Trigonal Mg2CdZn3Se6 from first principles

Mg2CdZn3Se6 was modelled from Mg2CdZn3O6 (P3m1; itself made from ZnO by substitution) by replacing O by Se.

How was it computed?
PBEsol: plane-wave DFT (VASP), gave the structure
HSE06@PBE: hybrid DFT (GPAW), at the PBEsol geometry
MACE-MPA-0: machine-learned potential, relaxed for itself

Computing times, on virtual CPUs of a shared server
Method | k-points | One run
PBEsol (VASP) | 7×7×1 | not given
mBJ (VASP) | 7×7×1 | not given
HSE06@PBE (GPAW) | 4×4×1 | 2.5 min on 6 CPUs
MACE-MPA-0 | n/a | under 1 s on 1 CPU
One run is the wall time to compute the 12-atom cell from scratch, at fixed geometry with those k-points, plus any analysis of its bands, orbitals and charges, which differs between methods.

Where are the atoms?
The crystal is trigonal, P3m1 (No. 156), with a = 4.099 Å, c = 20.287 Å. Its sites are Se 1a (0, 0, 0.7150), 1b (1/3, 2/3, 0.8730), 1a (0, 0, 0.3710), 1b (1/3, 2/3, 0.5437), 1a (0, 0, 0.0314), 1b (1/3, 2/3, 0.2130); Mg 1a (0, 0, 0.4982), 1b (1/3, 2/3, 0.6702); Zn 1a (0, 0, 0.8355), 1b (1/3, 2/3, 0.9940), 1b (1/3, 2/3, 0.3334); Cd 1a (0, 0, 0.1611). Mg has 4 Se at 2.53 to 2.58 Å; Zn has 4 Se at 2.44 to 2.49 Å; Cd has 4 Se at 2.59 to 2.63 Å.

What does the calculation predict?
Band gap (eV): PBEsol gives 1.04, HSE06@PBE gives 2.04
Formation energy (eV/atom): PBEsol gives −0.810, MACE-MPA-0 gives −0.874
Volume per atom (Å³): PBEsol gives 24.60, MACE-MPA-0 gives 25.93
Bulk modulus (GPa): MACE-MPA-0 gives 49
Harmonic-mean electron mass (m_e): PBEsol gives 0.114
Harmonic-mean hole mass (m_e): PBEsol gives 0.38

In PBEsol the gap is direct; the valence edge is mainly Se p; the conduction edge is mainly Se s and Zn s. mBJ in the program VASP disagrees on the harmonic-mean hole mass, giving 0.63 m_e.

What is known of its stability?
At 0 K, MACE-MPA-0 finds no imaginary vibration in a supercell of 48 atoms.